Trigonal RuTaNbN3 from first principles

RuTaNbN3 was built from TiTaNbN3 (P3m1; itself made from NbN by substitution) by replacing Ti by Ru.

Method
We optimised the atoms and lattice with plane-wave r2SCAN in VASP, keeping the symmetry. For comparison we relaxed it with PBEsol (GPAW), the machine-learned potential SevenNet-0 and LDA (VASP).

Computing times, on virtual CPUs of a shared Intel Xeon server
Method | k-points | One run
r2SCAN (VASP) | 15×15×5 | not given
r2SCAN (GPAW) | 15×15×5 | 3.8 min on 8 CPUs
PBEsol (GPAW) | 15×15×5 | 2.4 min on 4 CPUs
LDA (VASP) | 15×15×5 | not given
SevenNet-0 | n/a | under 1 s on 1 CPU
One run is the wall time to compute the 6-atom cell from scratch, at fixed geometry with those k-points, plus any analysis of its bands, orbitals and charges, which differs between methods.

A machine-learned potential finds that this structure, once disturbed, distorts and gains at least 118 meV per atom. The density of states is a broadened average over interpolated bands, and can be 20% or more from the value at the Fermi level itself.

Properties
Property | r2SCAN | PBEsol | SevenNet-0 | LDA
Formation energy (eV/atom) | −0.592 | −0.602 | −0.513 | −0.780
Volume per atom (Å³) | 10.55 | 10.22 | 10.90 | 10.10
Density of states at E_F (states/eV per atom) | 0.31 | 0.32 | n/a | 0.33

It has no band gap in r2SCAN, and the states at the Fermi level are mainly Nb d, Ru d and Ta d.

Stability
At 0 K, SevenNet-0 finds it unstable against strain.

Structure
The crystal is trigonal (P3m1). Its primitive cell in fractional coordinates:
a, b, c = 3.16, 3.16, 7.318 Å; α, β, γ = 90°, 90°, 120°
N 0 0 0.9818
N 0.6667 0.3333 0.332
N 0.3333 0.6667 0.6545
Ru 0.6667 0.3333 0.859
Nb 0.3333 0.6667 0.1732
Ta 0 0 0.4996